Relaxed structures: Li2AcBS4

In Li2AcBS4, a fraction x of the S atoms was replaced by Se. Every composition used one cell of 8 atoms with 4 of these sites, and the atoms and the lattice relaxed.

Li2AcBSeS3 (Cm), relaxed in PBEsol:
{"group": "Cm", "cell": {"a": 7.437, "b": 8.917, "c": 5.869, "beta": 128.53}, "sites": [["Ac", "2a", 0.4947, 0.5, 0.9903], ["B", "2a", 0.0173, 0.5, 0.0171], ["Li", "4b", 0.4845, 0.2418, 0.4963], ["S", "2a", 0.0329, 0.5, 0.3576], ["S", "4b", 0.1552, 0.3201, 0.0051], ["Se", "2a", 0.1757, 0, 0.6323]]}

Li2AcBSe2S2 (Fmm2), relaxed in PBEsol:
{"group": "Fmm2", "cell": {"a": 8.925, "b": 9.403, "c": 7.494}, "sites": [["Ac", "4a", 0, 0, 0.0001], ["B", "4a", 0, 0, 0.4826], ["Li", "8b", 0.25, 0.25, 0.2758], ["S", "8d", 0.18, 0, 0.3425], ["Se", "8c", 0, 0.183, 0.6403]]}

Li2AcBSe2S2 (Fmm2), relaxed in r2SCAN+D3(BJ)-ATM:
{"group": "Fmm2", "cell": {"a": 8.965, "b": 9.423, "c": 7.606}, "sites": [["Ac", "4a", 0, 0, 0.0008], ["B", "4a", 0, 0, 0.4835], ["Li", "8b", 0.25, 0.25, 0.2724], ["S", "8d", 0.1792, 0, 0.3445], ["Se", "8c", 0, 0.1825, 0.641]]}

Li2AcBSe3S (Cm), relaxed in PBEsol:
{"group": "Cm", "cell": {"a": 7.578, "b": 9.395, "c": 5.918, "beta": 129.14}, "sites": [["Ac", "2a", 0.0038, 0, 0.007], ["B", "2a", 0.0003, 0.5, 0.9831], ["Li", "4b", 0.4899, 0.2424, 0.5047], ["S", "2a", 0.477, 0, 0.6421], ["Se", "2a", 0.335, 0.5, 0.3669], ["Se", "4b", 0.3521, 0.1828, 0.9957]]}

Li2AcBSe4 (I-42m), relaxed in PBEsol:
{"group": "I-42m", "cell": {"a": 6.652, "c": 7.646}, "sites": [["Ac", "2a", 0, 0, 0], ["B", "2b", 0, 0, 0.5], ["Li", "4d", 0, 0.5, 0.25], ["Se", "8i", 0.1827, 0.1827, 0.349]]}

Li2AcBSe4 (I-42m), relaxed in r2SCAN+D3(BJ)-ATM:
{"group": "I-42m", "cell": {"a": 6.669, "c": 7.761}, "sites": [["Ac", "2a", 0, 0, 0], ["B", "2b", 0, 0, 0.5], ["Li", "4d", 0, 0.5, 0.25], ["Se", "8i", 0.1822, 0.1822, 0.3498]]}
